AlGa5N5P (P1)

This crystal was modelled from Al6N5As (R3; itself made from AlN by substitution) by replacing As by P, then replacing 83.3% of the Al by Ga in an ordered pattern.

The geometry is from HSE06 (VASP, 520 eV cutoff). Values from r2SCAN (VASP) and the machine-learned potential PET-OMat-S+D3(BJ) follow a separate relaxation.

Computing times, on virtual CPUs of a shared Intel Xeon server
Method | k-points | One run
HSE06 (VASP) | 2×2×2 | 5 min on 8 CPUs
r2SCAN (VASP) | 6×6×6 | 3.7 min on 12 CPUs
B1WC (VASP) | 3×3×3 | 7.7 min on 16 CPUs
PET-OMat-S+D3(BJ) | n/a | under 1 s on 1 CPU
One run is the wall time to compute the 12-atom cell from scratch, at fixed geometry with those k-points, plus any analysis of its bands, orbitals and charges, which differs between methods. Semilocal runs correct the energies, forces and stresses of HSE06 (VASP) for a coarse k-mesh, and a single run's time leaves them out.

The formation energy's elemental references include orthorhombic P. Optical values are for the mean permittivity over polarisations, from direct transitions, broadened by 0.1 eV or more, and lack excitons, local fields and phonons. They have a k-mesh of their own (8×8×8), which can leave them a few per cent off. For HSE06 they come from its own bands, often on a coarser mesh. The onset of absorption is not the band gap. In tests on known crystals, it was typically 23% too low in PBEsol and 8% too low in r2SCAN, but 9% too high with the hybrid HSE06. The HSE06 k-mesh is coarse, which can put its gap about 0.1 eV off.

The crystal is triclinic (P1). Its primitive cell in extended XYZ format, in Å:
12
Lattice="-2.8301 -1.6486 -5.3443 -0.0037 3.2748 -5.3353 2.8502 -1.6645 -5.3502" pbc="T T T"
N -1.926 0.032 -7.372
N -0.024 -0.038 -15.441
N 0.94 -1.725 -7.325
N 0.039 0.007 -9.982
N 1.004 1.64 -7.352
Ga -0.002 -0.007 -2.513
Ga -1.741 0.17 -10.736
Ga 0.006 -0.028 -13.44
Ga 0.729 -1.637 -10.758
Ga 0.014 -0.017 -7.943
Al 1.06 1.376 -10.763
P 0.013 -0.033 -4.737

Property | Method and value
Band gap (eV) | HSE06 gives 2.51, r2SCAN gives 1.74
Formation energy (eV/atom) | HSE06 gives −0.572, r2SCAN gives −0.646, PET-OMat-S+D3(BJ) gives −0.579
Volume per atom (Å³) | HSE06 gives 12.47, r2SCAN gives 12.55, PET-OMat-S+D3(BJ) gives 12.60
Onset of strong absorption (10 per μm), in eV | HSE06 gives 4.55, r2SCAN gives 3.83

In HSE06 the gap is direct; the valence edge is mainly N p and P p; the conduction edge is mainly N s and Ga s.

At 0 K, PET-OMat-S+D3(BJ) finds no imaginary vibration at the zone centre. Its HSE06 energy of mixing from Al6N5P and Ga6N5P in the R3 structure is +3 meV/atom.